Relaxed structures: Hf3ZrS2Se6

One point defect at a time was put into a sheet of Hf3ZrS2Se6: Hf vacancy (site 1 of 3); Hf vacancy (site 3 of 3); Se vacancy (site 6 of 6). The perfect cell has 36 atoms. Its lattice was held, and the atoms relaxed.

A sheet of Hf3ZrS2Se6, relaxed in r2SCAN:
36
Lattice="11.2653 0 0 0 12.9831 0 0 0 16.242" pbc="T T F"
Se 1.878 1.125 6.512
Se 5.633 1.125 6.512
Se 9.388 1.125 6.512
Se 0 10.744 6.513
Se 3.755 10.744 6.513
Se 7.51 10.744 6.513
Se 0 4.375 6.59
Se 3.755 4.375 6.59
Se 7.51 4.375 6.59
S 1.878 7.552 6.797
S 5.633 7.552 6.797
S 9.388 7.552 6.797
Hf 1.878 3.257 8.131
Hf 5.633 3.257 8.131
Hf 9.388 3.257 8.131
Hf 1.878 9.731 8.119
Hf 5.633 9.731 8.119
Hf 9.388 9.731 8.119
Zr 0 12.956 8.076
Zr 3.755 12.956 8.076
Zr 7.51 12.956 8.076
Hf 0 6.524 8.176
Hf 3.755 6.524 8.176
Hf 7.51 6.524 8.176
S 1.878 11.889 9.46
S 5.633 11.889 9.46
S 9.388 11.889 9.46
Se 0 2.138 9.671
Se 3.755 2.138 9.671
Se 7.51 2.138 9.671
Se 1.878 5.396 9.733
Se 5.633 5.396 9.733
Se 9.388 5.396 9.733
Se 0 8.705 9.726
Se 3.755 8.705 9.726
Se 7.51 8.705 9.726

A sheet of Hf3ZrS2Se6, relaxed in PBEsol:
36
Lattice="11.0846 0 0 0 12.762 0 0 0 16.242" pbc="T T F"
Se 1.847 1.102 6.5
Se 5.542 1.102 6.5
Se 9.237 1.102 6.5
Se 0 10.569 6.501
Se 3.695 10.569 6.501
Se 7.39 10.569 6.501
Se 0 4.294 6.567
Se 3.695 4.294 6.567
Se 7.39 4.294 6.567
S 1.847 7.422 6.774
S 5.542 7.422 6.774
S 9.237 7.422 6.774
Hf 1.847 3.199 8.13
Hf 5.542 3.199 8.13
Hf 9.237 3.199 8.13
Hf 1.847 9.567 8.12
Hf 5.542 9.567 8.12
Hf 9.237 9.567 8.12
Zr 0 12.737 8.086
Zr 3.695 12.737 8.086
Zr 7.39 12.737 8.086
Hf 0 6.411 8.166
Hf 3.695 6.411 8.166
Hf 7.39 6.411 8.166
S 1.847 11.691 9.482
S 5.542 11.691 9.482
S 9.237 11.691 9.482
Se 0 2.104 9.692
Se 3.695 2.104 9.692
Se 7.39 2.104 9.692
Se 1.847 5.304 9.746
Se 5.542 5.304 9.746
Se 9.237 5.304 9.746
Se 0 8.554 9.739
Se 3.695 8.554 9.739
Se 7.39 8.554 9.739

A sheet of Hf3ZrS2Se6, relaxed in r2SCAN+rVV10:
36
Lattice="11.2121 0 0 0 12.9212 0 0 0 16.242" pbc="T T F"
Se 1.869 1.119 6.509
Se 5.606 1.119 6.509
Se 9.343 1.119 6.509
Se 0 10.694 6.51
Se 3.737 10.694 6.51
Se 7.475 10.694 6.51
Se 0 4.353 6.584
Se 3.737 4.353 6.584
Se 7.475 4.353 6.584
S 1.869 7.516 6.788
S 5.606 7.516 6.788
S 9.343 7.516 6.788
Hf 1.869 3.241 8.13
Hf 5.606 3.241 8.13
Hf 9.343 3.241 8.13
Hf 1.869 9.684 8.12
Hf 5.606 9.684 8.12
Hf 9.343 9.684 8.12
Zr 0 12.894 8.078
Zr 3.737 12.894 8.078
Zr 7.475 12.894 8.078
Hf 0 6.492 8.173
Hf 3.737 6.492 8.173
Hf 7.475 6.492 8.173
S 1.869 11.832 9.47
S 5.606 11.832 9.47
S 9.343 11.832 9.47
Se 0 2.129 9.677
Se 3.737 2.129 9.677
Se 7.475 2.129 9.677
Se 1.869 5.371 9.735
Se 5.606 5.371 9.735
Se 9.343 5.371 9.735
Se 0 8.662 9.729
Se 3.737 8.662 9.729
Se 7.475 8.662 9.729

A neutral Hf vacancy (site 1 of 3) in a sheet of Hf3ZrS2Se6, 36-atom cell, relaxed in r2SCAN (doubtful: the cell, or its vacuum, may be too small for this result):
35
Lattice="11.2653 0 0 0 12.9831 0 0 0 16.242" pbc="T T F"
Se 7.51 10.797 6.344
Se 5.582 1.126 6.454
Se 9.438 1.126 6.454
Se 7.51 4.303 6.473
Se 0.035 10.798 6.528
Se 3.72 10.798 6.528
Se 1.878 1.181 6.577
Se 0.051 4.448 6.645
Se 3.704 4.448 6.645
S 5.618 7.513 6.709
S 9.402 7.513 6.709
S 1.878 7.743 7.209
Hf 5.584 9.812 7.849
Hf 9.437 9.812 7.849
Hf 5.592 3.235 8.047
Hf 9.429 3.235 8.047
Hf 7.51 6.46 8.003
Zr 7.51 12.975 7.956
Hf 1.878 3.26 8.243
Zr 0.081 12.861 8.166
Zr 3.674 12.861 8.166
Hf 0.022 6.609 8.261
Hf 3.734 6.609 8.261
S 5.706 11.865 9.379
S 9.315 11.865 9.379
Se 7.51 2.133 9.599
S 1.878 12.04 9.574
Se 3.81 2.173 9.703
Se 11.21 2.173 9.703
Se 5.733 5.311 9.689
Se 9.288 5.311 9.689
Se 1.878 5.429 9.842
Se 7.51 8.531 9.807
Se 4.684 8.542 9.95
Se 10.337 8.542 9.95

A neutral Hf vacancy (site 1 of 3) in a sheet of Hf3ZrS2Se6, 36-atom cell, relaxed in PBEsol (doubtful: the cell, or its vacuum, may be too small for this result):
35
Lattice="11.0846 0 0 0 12.762 0 0 0 16.242" pbc="T T F"
Se 7.39 10.631 6.32
Se 5.482 1.1 6.443
Se 9.298 1.1 6.443
Se 7.39 4.222 6.455
Se 0.077 10.604 6.549
Se 3.618 10.604 6.549
Se 1.847 1.163 6.567
Se 0.055 4.369 6.625
Se 3.64 4.369 6.625
S 5.521 7.375 6.685
S 9.258 7.375 6.685
S 1.847 7.63 7.178
Hf 5.502 9.64 7.844
Hf 9.278 9.64 7.844
Hf 5.501 3.177 8.044
Hf 9.279 3.177 8.044
Hf 7.39 6.35 7.996
Zr 7.39 12.756 7.955
Hf 1.847 3.2 8.249
Zr 0.072 12.649 8.174
Zr 3.623 12.649 8.174
Hf 0.021 6.495 8.252
Hf 3.674 6.495 8.252
S 5.622 11.66 9.395
S 9.158 11.66 9.395
Se 7.39 2.1 9.618
S 1.847 11.86 9.603
Se 3.755 2.141 9.729
Se 11.025 2.141 9.729
Se 5.649 5.222 9.705
Se 9.131 5.222 9.705
Se 7.39 8.398 9.802
Se 1.847 5.341 9.853
Se 4.622 8.388 9.951
Se 10.158 8.388 9.951

A neutral Hf vacancy (site 3 of 3) in a sheet of Hf3ZrS2Se6, 36-atom cell, relaxed in r2SCAN:
35
Lattice="11.2653 0 0 0 12.9831 0 0 0 16.242" pbc="T T F"
Se 1.878 0.934 6.465
Se 5.671 1.142 6.58
Se 9.35 1.142 6.58
Se 3.765 4.456 6.563
Se 11.256 4.456 6.563
Se 3.792 10.725 6.607
Se 11.228 10.725 6.607
Se 7.51 4.418 6.668
Se 7.51 10.77 6.653
S 5.724 7.639 6.794
S 9.297 7.639 6.794
S 1.878 7.559 6.866
Hf 3.926 6.668 8.027
Hf 11.094 6.668 8.027
Zr 0.08 0.088 8.086
Zr 3.675 0.088 8.086
Se 1.878 3.976 8.082
Zr 7.51 0.016 8.22
Hf 5.607 3.223 8.218
Hf 9.414 3.223 8.218
Hf 1.878 9.802 8.171
Hf 7.51 6.505 8.287
Hf 5.632 9.858 8.295
Hf 9.388 9.858 8.295
S 1.878 11.913 9.532
S 5.606 11.951 9.58
S 9.414 11.951 9.58
Se 0.015 2.236 9.65
Se 3.741 2.236 9.65
Se 7.51 2.198 9.767
Se 5.536 5.465 9.752
Se 9.484 5.465 9.752
Se 0.027 8.638 9.772
Se 3.728 8.638 9.772
Se 7.51 8.701 9.822

A neutral Hf vacancy (site 3 of 3) in a sheet of Hf3ZrS2Se6, 36-atom cell, relaxed in PBEsol:
35
Lattice="11.0846 0 0 0 12.762 0 0 0 16.242" pbc="T T F"
Se 1.847 0.942 6.472
Se 3.725 4.362 6.546
Se 11.054 4.362 6.546
Se 5.59 1.108 6.567
Se 9.19 1.108 6.567
Se 7.39 4.361 6.621
Se 3.73 10.54 6.598
Se 11.049 10.54 6.598
Se 7.39 10.586 6.661
S 1.847 7.422 6.839
S 5.633 7.521 6.788
S 9.146 7.521 6.788
Hf 3.855 6.527 8.026
Hf 10.925 6.527 8.026
Zr 0.07 0.067 8.085
Zr 3.624 0.067 8.085
Se 1.847 3.817 8.14
Zr 7.39 0.033 8.239
Hf 5.533 3.199 8.176
Hf 9.247 3.199 8.176
Hf 1.847 9.615 8.182
Hf 7.39 6.415 8.283
Hf 5.54 9.687 8.31
Hf 9.24 9.687 8.31
S 1.847 11.714 9.545
Se 0.07 2.251 9.617
Se 3.625 2.251 9.617
S 5.498 11.768 9.607
S 9.281 11.768 9.607
Se 7.39 2.181 9.778
Se 5.459 5.367 9.768
Se 9.321 5.367 9.768
Se 0.03 8.47 9.792
Se 3.665 8.47 9.792
Se 7.39 8.556 9.857

A neutral Se vacancy (site 6 of 6) in a sheet of Hf3ZrS2Se6, 36-atom cell, relaxed in r2SCAN:
35
Lattice="11.2653 0 0 0 12.9831 0 0 0 16.242" pbc="T T F"
Se 5.633 1.129 6.435
Se 3.758 10.722 6.399
Se 7.507 10.722 6.399
Se 1.864 1.235 6.536
Se 9.401 1.235 6.536
Se 0 10.786 6.462
Se 3.679 4.33 6.625
Se 7.586 4.33 6.625
S 1.805 7.536 6.834
S 5.633 7.517 6.764
S 9.461 7.536 6.834
Zr 3.803 12.88 7.972
Zr 7.463 12.88 7.972
Zr 0 12.953 8.046
Hf 5.633 3.25 8.057
Hf 5.633 9.707 8.085
Hf 1.92 9.824 8.064
Hf 9.345 9.824 8.064
Hf 3.749 6.535 8.174
Hf 7.516 6.535 8.174
Hf 2.109 3.078 8.36
Hf 9.156 3.078 8.36
Hf 0 6.856 8.407
S 1.891 11.888 9.442
S 5.633 11.859 9.428
S 9.374 11.888 9.442
Se 0 2.178 9.666
Se 1.814 5.366 9.663
Se 5.633 5.382 9.709
Se 9.452 5.366 9.663
Se 3.761 8.72 9.695
Se 7.504 8.72 9.695
Se 3.88 2.034 9.768
Se 7.386 2.034 9.768
Se 0 8.885 9.834

A neutral Se vacancy (site 6 of 6) in a sheet of Hf3ZrS2Se6, 36-atom cell, relaxed in PBEsol:
35
Lattice="11.0846 0 0 0 12.762 0 0 0 16.242" pbc="T T F"
Se 5.542 1.1 6.411
Se 3.697 10.544 6.378
Se 7.387 10.544 6.378
Se 0 10.614 6.446
Se 1.832 1.216 6.521
Se 9.253 1.216 6.521
Se 3.612 4.252 6.605
Se 7.473 4.252 6.605
S 5.542 7.387 6.746
S 1.775 7.402 6.81
S 9.309 7.402 6.81
Hf 5.542 3.201 8.046
Zr 3.744 12.659 7.971
Zr 7.341 12.659 7.971
Hf 5.542 9.537 8.079
Hf 1.891 9.658 8.057
Hf 9.194 9.658 8.057
Zr 0 12.733 8.058
Hf 3.684 6.424 8.179
Hf 7.401 6.424 8.179
Hf 2.066 3.024 8.359
Hf 9.019 3.024 8.359
Hf 0 6.737 8.4
S 5.542 11.674 9.447
S 1.863 11.686 9.463
S 9.221 11.686 9.463
Se 0 2.13 9.702
Se 1.788 5.277 9.696
Se 5.542 5.281 9.725
Se 9.297 5.277 9.696
Se 3.703 8.579 9.714
Se 7.381 8.579 9.714
Se 3.828 1.99 9.775
Se 7.257 1.99 9.775
Se 0 8.745 9.84

A neutral Se vacancy (site 6 of 6) in a sheet of Hf3ZrS2Se6, 36-atom cell, relaxed in r2SCAN+rVV10:
35
Lattice="11.2121 0 0 0 12.9212 0 0 0 16.242" pbc="T T F"
Se 5.606 1.123 6.426
Se 3.74 10.67 6.395
Se 7.472 10.67 6.395
Se 1.852 1.231 6.531
Se 9.36 1.231 6.531
Se 0 10.735 6.459
Se 3.659 4.312 6.618
Se 7.553 4.312 6.618
S 1.796 7.496 6.827
S 5.606 7.482 6.758
S 9.416 7.496 6.827
Zr 3.783 12.821 7.971
Zr 7.429 12.821 7.971
Zr 0 12.89 8.049
Hf 5.606 3.234 8.054
Hf 5.606 9.662 8.084
Hf 1.911 9.775 8.065
Hf 9.301 9.775 8.065
Hf 3.732 6.503 8.175
Hf 7.48 6.503 8.175
Hf 2.094 3.067 8.357
Hf 9.118 3.067 8.357
Hf 0 6.816 8.405
S 5.606 11.806 9.434
S 1.884 11.831 9.451
S 9.328 11.831 9.451
Se 0 2.165 9.675
Se 1.809 5.341 9.675
Se 9.403 5.341 9.675
Se 5.606 5.354 9.713
Se 3.743 8.679 9.701
Se 7.469 8.679 9.701
Se 3.861 2.025 9.767
Se 7.351 2.025 9.767
Se 0 8.84 9.835
